Relaxed structures: CoNiGeSi

A uniaxial stress strained CoNiGeSi along [001]. Positive strain is tensile. Indices refer to the conventional cell of the ordered crystal (Pmc21). The atoms and the rest of the lattice relaxed, so that the only stress is the imposed one.

CoNiGeSi (Pmc21), -1% uniaxial strain along [001], relaxed in PBEsol (VASP):
{"group": "Pmc2_1", "cell": {"a": 3.272, "b": 5.778, "c": 5.187}, "sites": [["Co", "2b", 0.5, 0.442, 0.4941], ["Ge", "2a", 0, 0.3338, 0.1866], ["Ni", "2a", 0, 0.0555, 0.5072], ["Si", "2b", 0.5, 0.1778, 0.812]]}

CoNiGeSi (Pmc21), -2% uniaxial strain along [001], relaxed in PBEsol (VASP):
{"group": "Pmc2_1", "cell": {"a": 3.314, "b": 5.762, "c": 5.134}, "sites": [["Co", "2b", 0.5, 0.4433, 0.4935], ["Ge", "2a", 0, 0.3359, 0.1864], ["Ni", "2a", 0, 0.0554, 0.508], ["Si", "2b", 0.5, 0.1757, 0.8121]]}

CoNiGeSi (Pmc21), -3% uniaxial strain along [001], relaxed in PBEsol (VASP):
{"group": "Pmc2_1", "cell": {"a": 3.349, "b": 5.754, "c": 5.082}, "sites": [["Co", "2b", 0.5, 0.4444, 0.4929], ["Ge", "2a", 0, 0.3377, 0.1862], ["Ni", "2a", 0, 0.055, 0.5086], ["Si", "2b", 0.5, 0.1741, 0.8123]]}

CoNiGeSi (Pmc21), -3% uniaxial strain along [001], other dimensions held, relaxed in PBEsol (VASP):
{"group": "Pmc2_1", "cell": {"a": 3.233, "b": 5.792, "c": 5.082}, "sites": [["Co", "2b", 0.5, 0.4424, 0.4938], ["Ge", "2a", 0, 0.3325, 0.1857], ["Ni", "2a", 0, 0.055, 0.5079], ["Si", "2b", 0.5, 0.1785, 0.8126]]}
